Computed properties of Fe2CoPt2Ni3 (C2/m)

The starting structure is that of Ni3Fe (Pm-3m), with 1/3 of the Ni replaced by Pt and 1/6 of the Ni replaced by Co in one ordered arrangement.

How was it computed?
We optimised the atoms and lattice with plane-wave PBE, keeping the symmetry. We then ran r2SCAN+rVV10 on the result. For comparison we relaxed it with the machine-learned potential MACE-MPA-0.

Computing times, on virtual CPUs of a shared Intel Xeon (Granite Rapids) server
Method | k-points | One run
PBE | 9×9×9 | 76 s on 16 CPUs
r2SCAN+rVV10 | 9×9×9 | 2.6 min on 8 CPUs
MACE-MPA-0 | n/a | under 1 s on 1 CPU
One run is the wall time to compute the 8-atom cell from scratch, at fixed geometry with those k-points, plus any analysis of its bands, orbitals and charges, which differs between methods.

The density of states is a broadened average over interpolated bands, and can be 20% or more from the value at the Fermi level itself. Bulk Fe2CoPt2Ni3 was computed with parallel spins. At its relaxed geometry under PBE, the lower of two antiparallel starts ends about 75 meV per magnetic atom higher, and no other order was tried.

Where are the atoms?
The crystal is monoclinic, C2/m (No. 12), with a = 8.986 Å, b = 5.278 Å, c = 5.170 Å, β = 125.0°. Its sites are Fe 2a (0, 0, 0), 2d (0, 1/2, 1/2); Co 2c (0, 0, 1/2); Ni 2b (0, 1/2, 0), 4f (1/4, 1/4, 1/2); Pt 4e (1/4, 1/4, 0).

What does the calculation predict?
Property | Method and value
Formation energy (eV/atom) | PBE gives −0.122, MACE-MPA-0 gives −0.123
Bulk modulus (GPa) | MACE-MPA-0 gives 210
Density of states within 0.4 eV of E_F (states/eV per atom) | PBE gives 0.88, r2SCAN+rVV10 gives 0.54

What is known of its stability?
At 0 K, MACE-MPA-0 finds no imaginary vibration in a supercell of 64 atoms.